Relaxed structures: ScHf2ZrN4

In ScHf2ZrN4, one N atom in 16 (next to 3 Hf, 1 Sc and 2 Zr) was replaced by C, O or S. All runs used one cell of 32 atoms, in which the atoms and the lattice relaxed.

ScHf2ZrN4 (P2/m), relaxed in r2SCAN+D3(BJ)-ATM:
{"group": "P2/m", "cell": {"a": 5.535, "b": 3.198, "c": 5.546, "beta": 109.36}, "sites": [["Hf", "1e", 0.5, 0.5, 0], ["Hf", "1g", 0.5, 0, 0.5], ["N", "2m", 0.2569, 0, 0.7558], ["N", "2n", 0.2554, 0.5, 0.2495], ["Sc", "1a", 0, 0, 0], ["Zr", "1f", 0, 0.5, 0.5]]}

ScHf2ZrN4 (P2/m), relaxed in HSE06:
{"group": "P2/m", "cell": {"a": 5.53, "b": 3.197, "c": 5.544, "beta": 109.36}, "sites": [["Hf", "1e", 0.5, 0.5, 0], ["Hf", "1g", 0.5, 0, 0.5], ["N", "2m", 0.2553, 0, 0.7555], ["N", "2n", 0.2539, 0.5, 0.2489], ["Sc", "1a", 0, 0, 0], ["Zr", "1f", 0, 0.5, 0.5]]}

C substituting for N (next to 3 Hf, 1 Sc and 2 Zr) in ScHf2ZrN4 (P2/m), 1 in 16, relaxed in r2SCAN:
32
Lattice="-3.7189 0 -5.251 5.5599 6.4181 -0.003 5.5599 -6.4181 -0.003" pbc="T T T"
Sc 1.835 -3.204 -5.249
Sc 1.835 3.204 -5.249
N -0.042 -3.189 -3.963
N -0.037 0 -3.971
N 5.526 0 -3.964
N -0.042 3.189 -3.963
N 2.806 -4.806 -3.949
N 2.801 -1.615 -3.928
N 2.801 1.615 -3.928
N 2.806 4.806 -3.949
Hf 3.709 -3.215 -2.634
Zr 0.924 -1.59 -2.622
Zr 6.489 -1.595 -2.622
Hf 3.696 0 -2.628
Hf 9.242 0 -2.617
Zr 0.924 1.59 -2.622
Zr 6.489 1.595 -2.622
Hf 3.709 3.215 -2.634
N 4.611 -4.802 -1.316
N 1.882 -3.195 -1.29
N 4.588 -1.612 -1.319
N 1.881 0 -1.281
C 7.425 0 -1.3
N 4.588 1.612 -1.319
N 1.882 3.195 -1.29
N 4.611 4.802 -1.316
Hf 2.778 -1.599 -0.005
Hf 8.333 -1.589 -0.018
Sc 0.001 0 -0.003
Sc 5.571 0 -0.009
Hf 2.778 1.599 -0.005
Hf 8.333 1.589 -0.018

C substituting for N (next to 3 Hf, 1 Sc and 2 Zr) in ScHf2ZrN4 (P2/m), 1 in 16, relaxed in PBEsol:
32
Lattice="-3.6944 0 -5.2175 5.5237 6.3769 -0.0033 5.5237 -6.3769 -0.0033" pbc="T T T"
Sc 1.825 -3.184 -5.218
Sc 1.825 3.184 -5.218
N 2.78 -4.777 -3.924
N -0.033 -3.169 -3.936
N 2.776 -1.602 -3.907
N -0.03 0 -3.941
N 5.496 0 -3.936
N 2.776 1.602 -3.907
N -0.033 3.169 -3.936
N 2.78 4.777 -3.924
Hf 3.683 -3.193 -2.616
Zr 0.918 -1.584 -2.606
Zr 6.443 -1.589 -2.609
Hf 3.675 0 -2.612
Hf 9.187 0 -2.604
Zr 0.918 1.584 -2.606
Zr 6.443 1.589 -2.609
Hf 3.683 3.193 -2.616
N 4.586 -4.774 -1.306
N 1.862 -3.178 -1.285
N 4.567 -1.6 -1.308
N 1.861 0 -1.28
C 7.373 0 -1.295
N 4.567 1.6 -1.308
N 1.862 3.178 -1.285
N 4.586 4.774 -1.306
Hf 2.76 -1.589 -0.005
Hf 8.281 -1.584 -0.014
Sc 0.001 0 -0.002
Sc 5.531 0 -0.007
Hf 2.76 1.589 -0.005
Hf 8.281 1.584 -0.014

C substituting for N (next to 3 Hf, 1 Sc and 2 Zr) in ScHf2ZrN4 (P2/m), 1 in 16, relaxed in r2SCAN+D3(BJ)-ATM:
32
Lattice="-3.7109 0 -5.2402 5.5482 6.4047 -0.0031 5.5482 -6.4047 -0.0031" pbc="T T T"
Sc 1.832 -3.197 -5.239
Sc 1.832 3.197 -5.239
N -0.041 -3.183 -3.955
N -0.036 0 -3.963
N 5.515 0 -3.956
N -0.041 3.183 -3.955
N 2.799 -4.796 -3.942
N 2.794 -1.611 -3.921
N 2.794 1.611 -3.921
N 2.799 4.796 -3.942
Hf 3.701 -3.208 -2.628
Zr 0.922 -1.587 -2.616
Zr 6.475 -1.592 -2.617
Hf 3.689 0 -2.623
Hf 9.223 0 -2.613
Zr 0.922 1.587 -2.616
Zr 6.475 1.592 -2.617
Hf 3.701 3.208 -2.628
N 4.602 -4.793 -1.312
N 1.877 -3.189 -1.287
N 4.579 -1.609 -1.315
N 1.876 0 -1.279
C 7.409 0 -1.298
N 4.579 1.609 -1.315
N 1.877 3.189 -1.287
N 4.602 4.793 -1.312
Hf 2.772 -1.596 -0.005
Hf 8.316 -1.586 -0.018
Sc 0.001 0 -0.003
Sc 5.559 0 -0.009
Hf 2.772 1.596 -0.005
Hf 8.316 1.586 -0.018

C substituting for N (next to 3 Hf, 1 Sc and 2 Zr) in ScHf2ZrN4 (P2/m), 1 in 16, relaxed in HSE06:
32
Lattice="-3.7077 0 -5.2384 5.5447 6.4035 -0.0041 5.5447 -6.4035 -0.0041" pbc="T T T"
Sc 1.83 -3.196 -5.236
Sc 1.83 3.196 -5.236
N -0.033 -3.183 -3.953
N -0.027 0 -3.959
N 5.52 0 -3.954
N -0.033 3.183 -3.953
N 2.791 -4.794 -3.943
N 2.786 -1.612 -3.923
N 2.786 1.612 -3.923
N 2.791 4.794 -3.943
Hf 3.701 -3.208 -2.629
Zr 0.923 -1.585 -2.616
Zr 6.471 -1.59 -2.617
Hf 3.684 0 -2.622
Hf 9.217 0 -2.614
Zr 0.923 1.585 -2.616
Zr 6.471 1.59 -2.617
Hf 3.701 3.208 -2.629
N 4.606 -4.791 -1.311
N 1.869 -3.188 -1.29
N 4.583 -1.61 -1.313
N 1.866 0 -1.28
C 7.398 0 -1.301
N 4.583 1.61 -1.313
N 1.869 3.188 -1.29
N 4.606 4.791 -1.311
Hf 2.77 -1.594 -0.007
Hf 8.31 -1.585 -0.019
Sc 0.002 0 -0.005
Sc 5.557 0 -0.012
Hf 2.77 1.594 -0.007
Hf 8.31 1.585 -0.019

O substituting for N (next to 3 Hf, 1 Sc and 2 Zr) in ScHf2ZrN4 (P2/m), 1 in 16, relaxed in r2SCAN:
32
Lattice="-3.7103 0 -5.2439 5.5475 6.408 -0.0033 5.5475 -6.408 -0.0033" pbc="T T T"
Hf 4.643 -1.646 -5.192
Sc 1.779 0 -5.204
Sc 7.371 0 -5.238
Hf 4.643 1.646 -5.192
N -0.033 -3.191 -3.972
N 2.796 -1.595 -3.953
N -0.039 0 -3.965
N 5.51 0 -3.985
N 2.796 1.595 -3.953
N -0.033 3.191 -3.972
N 2.795 -4.813 -3.927
N 2.795 4.813 -3.927
Zr 6.429 -1.634 -2.666
Hf -1.79 0 -2.668
Zr 6.429 1.634 -2.666
Hf 3.676 -3.198 -2.615
Zr 0.92 -1.621 -2.628
Hf 3.713 0 -2.636
Zr 0.92 1.621 -2.628
Hf 3.676 3.198 -2.615
N 4.572 -4.817 -1.313
N 7.421 -3.18 -1.28
N 4.596 -1.598 -1.304
N 1.873 0 -1.289
O 7.438 0 -1.278
N 4.596 1.598 -1.304
N 7.421 3.18 -1.28
N 4.572 4.817 -1.313
Sc 5.563 -3.206 -0.016
Hf 2.774 -1.608 -0.008
Hf 2.774 1.608 -0.008
Sc 5.563 3.206 -0.016

O substituting for N (next to 3 Hf, 1 Sc and 2 Zr) in ScHf2ZrN4 (P2/m), 1 in 16, relaxed in PBEsol:
32
Lattice="-3.6853 0 -5.2096 5.5107 6.3683 -0.0037 5.5107 -6.3683 -0.0037" pbc="T T T"
Hf 4.609 -1.633 -5.166
Sc 1.771 0 -5.175
Sc 7.325 0 -5.208
Hf 4.609 1.633 -5.166
N 5.48 0 -3.951
N 2.769 -4.782 -3.906
N -0.025 -3.176 -3.938
N 2.772 -1.586 -3.927
N -0.031 0 -3.933
N 2.772 1.586 -3.927
N -0.025 3.176 -3.938
N 2.769 4.782 -3.906
Hf 3.654 -3.18 -2.598
Zr 0.914 -1.608 -2.609
Zr 6.393 -1.621 -2.646
Hf -1.787 0 -2.647
Hf 3.683 0 -2.617
Zr 0.914 1.608 -2.609
Zr 6.393 1.621 -2.646
Hf 3.654 3.18 -2.598
N 4.551 -4.786 -1.303
N 7.364 -3.163 -1.279
N 4.573 -1.588 -1.298
N 1.854 0 -1.284
O 7.377 0 -1.275
N 4.573 1.588 -1.298
N 7.364 3.163 -1.279
N 4.551 4.786 -1.303
Sc 5.524 -3.185 -0.014
Hf 2.755 -1.598 -0.006
Hf 2.755 1.598 -0.006
Sc 5.524 3.185 -0.014

O substituting for N (next to 3 Hf, 1 Sc and 2 Zr) in ScHf2ZrN4 (P2/m), 1 in 16, relaxed in r2SCAN+D3(BJ)-ATM:
32
Lattice="-3.7023 0 -5.2329 5.5358 6.394 -0.0035 5.5358 -6.394 -0.0035" pbc="T T T"
Hf 4.633 -1.642 -5.182
Sc 1.777 0 -5.195
Sc 7.356 0 -5.229
Hf 4.633 1.642 -5.182
N -0.031 -3.184 -3.963
N -0.038 0 -3.956
N 5.499 0 -3.976
N -0.031 3.184 -3.963
N 2.788 -4.803 -3.92
N 2.789 -1.592 -3.946
N 2.789 1.592 -3.946
N 2.788 4.803 -3.92
Zr 6.416 -1.63 -2.66
Hf -1.788 0 -2.661
Zr 6.416 1.63 -2.66
Hf 3.669 -3.19 -2.61
Zr 0.918 -1.617 -2.622
Hf 3.705 0 -2.63
Zr 0.918 1.617 -2.622
Hf 3.669 3.19 -2.61
N 4.563 -4.806 -1.31
N 7.405 -3.173 -1.278
N 4.588 -1.594 -1.301
N 1.868 0 -1.286
O 7.421 0 -1.276
N 4.588 1.594 -1.301
N 7.405 3.173 -1.278
N 4.563 4.806 -1.31
Sc 5.55 -3.199 -0.016
Hf 2.768 -1.604 -0.008
Hf 2.768 1.604 -0.008
Sc 5.55 3.199 -0.016

O substituting for N (next to 3 Hf, 1 Sc and 2 Zr) in ScHf2ZrN4 (P2/m), 1 in 16, relaxed in HSE06:
32
Lattice="-3.6993 0 -5.2304 5.5329 6.3919 -0.0046 5.5329 -6.3919 -0.0046" pbc="T T T"
Hf 4.632 -1.641 -5.179
Sc 1.773 0 -5.189
Sc 7.35 0 -5.225
Hf 4.632 1.641 -5.179
N -0.023 -3.182 -3.96
N -0.029 0 -3.955
N 5.507 0 -3.975
N -0.023 3.182 -3.96
N 2.779 -4.801 -3.921
N 2.78 -1.592 -3.948
N 2.78 1.592 -3.948
N 2.779 4.801 -3.921
Zr 6.41 -1.631 -2.663
Hf -1.782 0 -2.661
Zr 6.41 1.631 -2.663
Hf 3.664 -3.189 -2.609
Zr 0.917 -1.616 -2.623
Hf 3.71 0 -2.632
Zr 0.917 1.616 -2.623
Hf 3.664 3.189 -2.609
N 4.568 -4.804 -1.308
N 7.392 -3.171 -1.28
N 4.593 -1.594 -1.298
N 1.861 0 -1.288
O 7.414 0 -1.281
N 4.593 1.594 -1.298
N 7.392 3.171 -1.28
N 4.568 4.804 -1.308
Sc 5.549 -3.197 -0.02
Hf 2.768 -1.605 -0.007
Hf 2.768 1.605 -0.007
Sc 5.549 3.197 -0.02

S substituting for N (next to 3 Hf, 1 Sc and 2 Zr) in ScHf2ZrN4 (P2/m), 1 in 16, relaxed in r2SCAN:
32
Lattice="-3.7511 0 -5.2977 5.6014 6.4801 0.0017 5.6014 -6.4801 0.0017" pbc="T T T"
Sc 7.427 0 -5.275
Hf 4.729 -1.734 -5.187
Sc 1.721 0 -5.19
Hf 4.729 1.734 -5.187
N 2.825 -4.86 -3.979
N -0.036 -3.142 -4.016
N 2.828 -1.626 -3.955
N -0.049 0 -4.017
N 5.564 0 -3.999
N 2.828 1.626 -3.955
N -0.036 3.142 -4.016
N 2.825 4.86 -3.979
Zr 6.459 -1.753 -2.742
Hf -1.751 0 -2.724
Hf 3.757 0 -2.666
Zr 6.459 1.753 -2.742
Hf 3.706 -3.248 -2.633
Zr 0.922 -1.622 -2.649
Zr 0.922 1.622 -2.649
Hf 3.706 3.248 -2.633
N 4.633 -4.852 -1.316
N 1.902 -3.223 -1.29
N 4.614 -1.619 -1.328
N 1.905 0 -1.301
S 7.445 0 -1.297
N 4.614 1.619 -1.328
N 1.902 3.223 -1.29
N 4.633 4.852 -1.316
Sc 5.627 -3.228 -0.019
Hf 2.794 -1.62 -0.008
Hf 2.794 1.62 -0.008
Sc 5.627 3.228 -0.019

S substituting for N (next to 3 Hf, 1 Sc and 2 Zr) in ScHf2ZrN4 (P2/m), 1 in 16, relaxed in PBEsol:
32
Lattice="-3.725 0 -5.2628 5.5621 6.4368 0.0019 5.5621 -6.4368 0.0019" pbc="T T T"
Hf 4.69 -1.722 -5.162
Sc 1.71 0 -5.16
Sc 7.38 0 -5.245
Hf 4.69 1.722 -5.162
N 2.796 -4.826 -3.955
N -0.029 -3.127 -3.98
N -0.04 0 -3.979
N 5.53 0 -3.969
N -0.029 3.127 -3.98
N 2.796 4.826 -3.955
N 2.802 -1.614 -3.931
N 2.802 1.614 -3.931
Zr 6.42 -1.732 -2.72
Hf -1.75 0 -2.706
Zr 6.42 1.732 -2.72
Hf 3.682 -3.229 -2.616
Zr 0.92 -1.609 -2.628
Hf 3.725 0 -2.645
Zr 0.92 1.609 -2.628
Hf 3.682 3.229 -2.616
N 4.609 -4.821 -1.306
N 1.878 -3.204 -1.288
N 4.592 -1.61 -1.32
N 1.881 0 -1.297
S 7.387 0 -1.283
N 4.592 1.61 -1.32
N 1.878 3.204 -1.288
N 4.609 4.821 -1.306
Sc 5.587 -3.205 -0.016
Hf 2.774 -1.607 -0.008
Hf 2.774 1.607 -0.008
Sc 5.587 3.205 -0.016

S substituting for N (next to 3 Hf, 1 Sc and 2 Zr) in ScHf2ZrN4 (P2/m), 1 in 16, relaxed in r2SCAN+D3(BJ)-ATM:
32
Lattice="-3.7426 0 -5.2865 5.5888 6.4641 0.0016 5.5888 -6.4641 0.0016" pbc="T T T"
Sc 7.411 0 -5.266
Hf 4.718 -1.729 -5.178
Sc 1.718 0 -5.18
Hf 4.718 1.729 -5.178
N 2.817 -4.847 -3.972
N -0.035 -3.134 -4.008
N -0.048 0 -4.007
N 5.553 0 -3.991
N -0.035 3.134 -4.008
N 2.817 4.847 -3.972
N 2.82 -1.622 -3.947
N 2.82 1.622 -3.947
Zr 6.445 -1.746 -2.736
Hf -1.749 0 -2.718
Hf 3.748 0 -2.66
Zr 6.445 1.746 -2.736
Hf 3.698 -3.239 -2.628
Zr 0.921 -1.618 -2.642
Zr 0.921 1.618 -2.642
Hf 3.698 3.239 -2.628
N 4.625 -4.84 -1.312
N 1.896 -3.216 -1.288
N 4.605 -1.615 -1.324
N 1.899 0 -1.299
S 7.428 0 -1.293
N 4.605 1.615 -1.324
N 1.896 3.216 -1.288
N 4.625 4.84 -1.312
Sc 5.614 -3.22 -0.019
Hf 2.787 -1.615 -0.008
Hf 2.787 1.615 -0.008
Sc 5.614 3.22 -0.019

S substituting for N (next to 3 Hf, 1 Sc and 2 Zr) in ScHf2ZrN4 (P2/m), 1 in 16, relaxed in HSE06:
32
Lattice="-3.7402 0 -5.2844 5.5863 6.462 0.0008 5.5863 -6.462 0.0008" pbc="T T T"
Sc 7.407 0 -5.262
Hf 4.717 -1.729 -5.175
Sc 1.718 0 -5.177
Hf 4.717 1.729 -5.175
N 2.807 -4.845 -3.974
N -0.025 -3.135 -4.005
N -0.038 0 -4.006
N 5.559 0 -3.99
N -0.025 3.135 -4.005
N 2.807 4.845 -3.974
N 2.812 -1.62 -3.949
N 2.812 1.62 -3.949
Zr 6.44 -1.747 -2.737
Hf -1.744 0 -2.716
Hf 3.752 0 -2.661
Zr 6.44 1.747 -2.737
Hf 3.697 -3.238 -2.627
Zr 0.916 -1.619 -2.644
Zr 0.916 1.619 -2.644
Hf 3.697 3.238 -2.627
N 4.63 -4.839 -1.308
N 1.886 -3.216 -1.289
N 4.611 -1.614 -1.322
N 1.892 0 -1.302
S 7.421 0 -1.297
N 4.611 1.614 -1.322
N 1.886 3.216 -1.289
N 4.63 4.839 -1.308
Sc 5.612 -3.218 -0.022
Hf 2.788 -1.616 -0.004
Hf 2.788 1.616 -0.004
Sc 5.612 3.218 -0.022
